Computed properties of Zr2Pt2GaAl (P-6m2)

The starting structure is a calculated one from the Open Quantum Materials Database.

Method
The geometry is from r2SCAN (VASP, 450 eV cutoff) under symmetry constraints. Single-point runs followed with the hybrid HSE06 (VASP). Values from PBEsol (VASP) and the machine-learned potential PET-OMat-S follow a separate relaxation.

Computing times, on virtual CPUs of a shared AMD EPYC server
Method | k-points | One run
r2SCAN (VASP) | 10×10×7 | not given
r2SCAN (GPAW) | 10×10×7 | 2.1 min on 6 CPUs
PBEsol (VASP) | 10×10×7 | not given
LAK (VASP) | 10×10×7 | not given
HSE06 (VASP) | 8×8×6 | not given
PET-OMat-S | n/a | under 1 s on 1 CPU
One run is the wall time to compute the 6-atom cell from scratch, at fixed geometry with those k-points, plus any analysis of its bands, orbitals and charges, which differs between methods. HSE06 (VASP) takes its exact exchange from every second k-point along each axis.

HSE06 tends to make a metal's bands too wide and its moments too large, so a GGA is often nearer to measurement. The density of states is a broadened average over interpolated bands, and can be 20% or more from the value at the Fermi level itself. The k-mesh alone can make changes of about 3% in the density of states, so its trend here is hardly resolved.

Structure
The crystal is hexagonal (P-6m2). Its primitive cell in extended XYZ format, in Å:
6
Lattice="3.8759 0 -2.2378 -3.8759 0 -2.2378 0 5.9469 0" pbc="T T T"
Al 1.292 0 -2.238
Ga -1.292 2.973 -2.238
Zr 0 1.499 0
Zr 0 4.448 0
Pt -1.292 0 -2.238
Pt 1.292 2.973 -2.238

Properties
Method | Formation energy (eV/atom) | Volume per atom (Å³) | Bulk modulus (GPa) | Density of states at E_F (states/eV per atom)
r2SCAN | −1.023 | 17.19 | n/a | 0.57
HSE06 | n/a | n/a | n/a | 0.44
PBEsol | −0.969 | 16.78 | n/a | 0.54
PET-OMat-S | −0.954 | 17.37 | 144 | n/a

It has no band gap in r2SCAN, and the states at the Fermi level are mainly Zr d and Pt d. It has none in HSE06 either.

Stability
At 0 K, PET-OMat-S finds a vibration that is very soft or unstable.